Crystal record: Cr2InC (R3m)

Cr2InC was derived from Cr2AlC (R3m) by replacing Al by In.

Method
We optimised the atoms and lattice with plane-wave r2SCAN in our DFT code, keeping the symmetry. For comparison we relaxed it with the hybrid HISS (our DFT code), PBEsol (our DFT code) and the machine-learned potential MACE-MPA-0.

Computing times, on virtual CPUs of a shared AMD EPYC server
Method | k-points | One run
r2SCAN (our DFT code) | 14×14×14 | 74 s on 1 CPU
PBEsol (our DFT code) | 14×14×14 | 43 s on 1 CPU
r2SCAN+rVV10 (our DFT code) | 14×14×14 | 42 s on 1 CPU
rMS-RPBEl (VASP) | 14×14×14 | not given
HISS (our DFT code) | 11×11×11 | 41 s on 6 CPUs
RPA@PBEsol (VASP) | n/a | not given
MACE-MPA-0 | n/a | under 1 s on 1 CPU
One run is the wall time to compute the 4-atom cell from scratch, at fixed geometry with those k-points, plus any analysis of its bands, orbitals and charges, which differs between methods. The RPA's time for a cell covers about twenty starts of its program, on the primitive cell and several k-meshes, which count as one run.

The properties listed below are for a state with no moment on Cr. The formation energy's elemental references include diamond-cubic C. HISS tends to make a metal's bands too wide and its moments too large, so a GGA is often nearer to measurement. HISS is a doubly range-separated hybrid on PBE, with exact exchange only at middle range. The density of states is a broadened average over interpolated bands, and can be 20% or more from the value at the Fermi level itself.

Structure
The crystal is trigonal (R3m). Its primitive cell in extended XYZ format, in Å:
4
Lattice="-2.9361 0 0 1.468 -2.5427 0 1.468 0.8476 6.6007" pbc="T T T"
C -1.468 -0.848 1.115
In 1.468 -0.848 4.43
Cr 0 0 0.109
Cr 0 -1.695 2.127

Properties
Property | Method and value
Formation energy (eV/atom) | r2SCAN gives 0.140, PBEsol gives −0.015, MACE-MPA-0 gives 0.033
Volume per atom (Å³) | r2SCAN gives 12.32, HISS gives 11.85, PBEsol gives 12.12, MACE-MPA-0 gives 12.75
Bulk modulus (GPa) | r2SCAN gives 179, PBEsol gives 181, MACE-MPA-0 gives 135
Density of states at E_F (states/eV per atom) | r2SCAN gives 0.83, HISS gives 0.24, PBEsol gives 0.94
Shear modulus (GPa) | r2SCAN gives 110, PBEsol gives 106, MACE-MPA-0 gives 67
Debye temperature from elasticity (K) | r2SCAN gives 537, PBEsol gives 527, MACE-MPA-0 gives 424

It has no band gap in r2SCAN, and the states at the Fermi level are mainly Cr d. It has none in HISS either.

Stability
At 0 K, PBEsol finds no imaginary vibration at the zone centre. In r2SCAN it is unstable against its elements. The RPA's numerical error is about 5 meV per atom in a crystal with a clear gap and 15 in one without (40 in a magnetic metal), or at times three times that, so it doesn't resolve smaller differences. Its formation energies count from magnetic elements whose own energies can be 0.1 to 0.2 eV per atom off. In RPA@PBEsol (VASP), at the r2SCAN geometry and so with some strain energy, this crystal's formation energy from the elements is 0.004 eV/atom.